Crystal record: GaSb6P2As5 (R3m)

This crystal was built from GaAl6P2As5 (R3m; itself made from AlAs by substitution) by replacing Al by Sb.

Our DFT code relaxed the cell in r2SCAN, with our DFT code's soft PAW datasets, plane waves to 500 eV, Gaussian smearing of 0.1 eV. A copy was also relaxed with PBEsol (our DFT code) and the machine-learned potential PET-OMat-S.

Computing times, on virtual CPUs of a shared AMD EPYC server
Method | k-points | One run
r2SCAN (our DFT code) | 9×9×9 | 5.3 min on 2 CPUs
PBEsol (our DFT code) | 9×9×9 | 2.6 min on 2 CPUs
LAK (VASP) | 9×9×9 | not given
SCAN+rVV10 (VASP) | 9×9×9 | not given
HSE06 (our DFT code) | 5×5×5 | 69 s on 12 CPUs
PET-OMat-S | n/a | under 1 s on 1 CPU
One run is the wall time to compute the 14-atom cell from scratch, at fixed geometry with those k-points, plus any analysis of its bands, orbitals and charges, which differs between methods.

The cell's proportions changed by 44% as it relaxed. A machine-learned potential finds that this structure, once disturbed, distorts and gains at least 159 meV per atom. The formation energy's elemental references include orthorhombic P. The density of states is a broadened average over interpolated bands, and can be 20% or more from the value at the Fermi level itself.

Formation energy (eV/atom): r2SCAN gives 0.171, PBEsol gives 0.183, PET-OMat-S gives 0.182
Volume per atom (Å³): r2SCAN gives 28.18, PBEsol gives 26.72, PET-OMat-S gives 28.87
Density of states within 0.4 eV of E_F (states/eV per atom): r2SCAN gives 0.21, PBEsol gives 0.27
Highest phonon at Γ (cm⁻¹): r2SCAN gives 308, PBEsol gives 295, PET-OMat-S gives 277

It has no band gap in r2SCAN.

At 0 K, r2SCAN finds no imaginary vibration at the zone centre, though PET-OMat-S finds it unstable against strain. In r2SCAN it is unstable against its elements.

The crystal is trigonal (R3m). Its primitive cell in fractional coordinates:
a, b, c = 4.825, 4.825, 19.767 Å; α, β, γ = 90°, 97.01°, 120°
Sb 0.561 0.2805 0.8415
Sb 0.1322 0.5661 0.6983
Sb 0.707 0.8535 0.5604
Sb 0.2763 0.1381 0.4144
Sb 0.8457 0.4229 0.2686
Sb 0.4162 0.7081 0.1244
P 0.7941 0.897 0.6911
P 0.0818 0.0409 0.1228
Ga 0.0001 0.0001 0.0002
As 0.6505 0.3253 0.9758
As 0.223 0.6115 0.8346
As 0.3675 0.1838 0.5513
As 0.937 0.4685 0.4055
As 0.5075 0.7537 0.2612